Relaxed structures: NbN

The amount of P in NbN was varied, by putting it in place of one N atom in cells of 36, 16 and 8 atoms. In each cell the atoms and the lattice relaxed.

P substituting for N in NbN (P63/mmc), 5.56% P, relaxed in PBE (Quantum ESPRESSO):
{"group": "R-3m", "cell": {"a": 9.038, "c": 16.82}, "sites": [["N", "3a", 0, 0, 0], ["N", "6c", 0, 0, 0.1659], ["N", "6c", 0, 0, 0.3304], ["N", "18f", 0, 0.3273, 0], ["N", "18g", 0, 0.3353, 0.5], ["Nb", "18h", 0.0988, 0.5494, 0.079], ["Nb", "18h", 0.1107, 0.2214, 0.0838], ["Nb", "18h", 0.111, 0.5555, 0.4172], ["P", "3b", 0, 0, 0.5]]}

P substituting for N in NbN (P63/mmc), 12.5% P, relaxed in PBE (Quantum ESPRESSO):
{"group": "P-3m1", "cell": {"a": 6.097, "c": 5.669}, "sites": [["N", "1a", 0, 0, 0], ["N", "3e", 0, 0.5, 0], ["N", "3f", 0, 0.5, 0.5], ["Nb", "2d", "1/3", "2/3", 0.2544], ["Nb", "6i", 0.1737, 0.3474, 0.7611], ["P", "1b", 0, 0, 0.5]]}

P substituting for N in NbN (P63/mmc), 25% P, relaxed in PBE (Quantum ESPRESSO):
8
Lattice="0 2.6438 1.5264 0 0 -3.0528 -11.8554 0 0" pbc="T T T"
Nb -7.513 0.881 -1.526
Nb -1.144 0.881 -1.526
N -11.62 0 0
N -8.892 0 0
N -6.163 0 0
P -2.964 0 0
Nb -10.27 1.763 0
Nb -4.784 1.763 0
